Computed properties of SrMnRhAs2 (F222)

The starting structure is a calculated one from the Alexandria database (agm005022567).

How was it computed?
The geometry is from PBEsol (VASP, 500 eV cutoff) under symmetry constraints. Single-point runs followed with r2SCAN (GPAW). Values from the machine-learned potential MACE-MPA-0 follow a separate relaxation.

Computing times, on virtual CPUs of a shared AMD EPYC server
Method | k-points | One run
PBEsol (VASP) | 5×6×6 | not given
r2SCAN (GPAW) | 5×6×6 | 11 min on 8 CPUs
MS-B86bl (VASP) | 5×6×6 | not given
MACE-MPA-0 | n/a | under 1 s on 1 CPU
PBEsol+DMFT (w2dynamics) | 10×10×10 | not given
One run is the wall time to compute the 10-atom cell from scratch, at fixed geometry with those k-points, plus any analysis of its bands, orbitals and charges, which differs between methods. DMFT's k-points and times are for primitive cells, which can have fewer atoms, and one run covers its bands and all the iterations of its loop.

To within 0.02 Å, the relaxed crystal has the higher symmetry I-4m2. In a test of crystals so near a higher symmetry, about one in twenty had stopped over 1 meV per atom short of its minimum. The formation energy's elemental references include antiferromagnetic fcc Mn. The density of states is a broadened average over interpolated bands, and can be 20% or more from the value at the Fermi level itself. Bulk SrMnRhAs2 was computed with one antiparallel order, which can lower its symmetry. At its relaxed geometry under PBEsol, the parallel order ends about 65 meV per magnetic atom higher, and no other order was tried.

Where are the atoms?
The crystal is orthorhombic (F222). Its 10-atom cell in POSCAR format:
SrMnRhAs2
1.0
3.9983 3.9983 0
-3.9992 3.9992 0
-1.9996 1.9996 5.961
Mn As Sr Rh
2 4 2 2
Direct
0.75 0 0.5
0.25 0.5 0.5
0.5 0.1364 0.7271
0.5 0.8636 0.2729
0 0.6364 0.7271
0 0.3636 0.2729
0 0 0
0.5 0.5 0
0.25 0 0.5
0.75 0.5 0.5

What is known of its stability?
At 0 K, MACE-MPA-0 finds no imaginary vibration in a supercell of 80 atoms.

What does the calculation predict?
Property | Method and value
Formation energy (eV/atom) | PBEsol gives −0.690, MACE-MPA-0 gives −0.703
Volume per atom (Å³) | PBEsol gives 19.06, MACE-MPA-0 gives 20.31
Bulk modulus (GPa) | MACE-MPA-0 gives 65
Density of states within 0.4 eV of E_F (states/eV per atom) | PBEsol gives 0.59, r2SCAN gives 0.44

It has no band gap in PBEsol, and the states at the Fermi level are mainly Mn d and Rh d. r2SCAN-L in the program VASP has no result, as it failed a test of convergence. Dynamical mean-field theory (PBEsol+DMFT in w2dynamics; U = 6 eV and J = 0.76 eV on Mn d; U = 4.5 eV and J = 0.67 eV on Rh d; a static U of 2 eV on As p) describes the paramagnet at 600 K. Such results depend on U and J, and some true Mott insulators stay metals. The paramagnet is a metal whose carriers scatter strongly off the large moments of Mn, so no mass enhancement is given. It has unscreened d moments of up to 2.2 μB.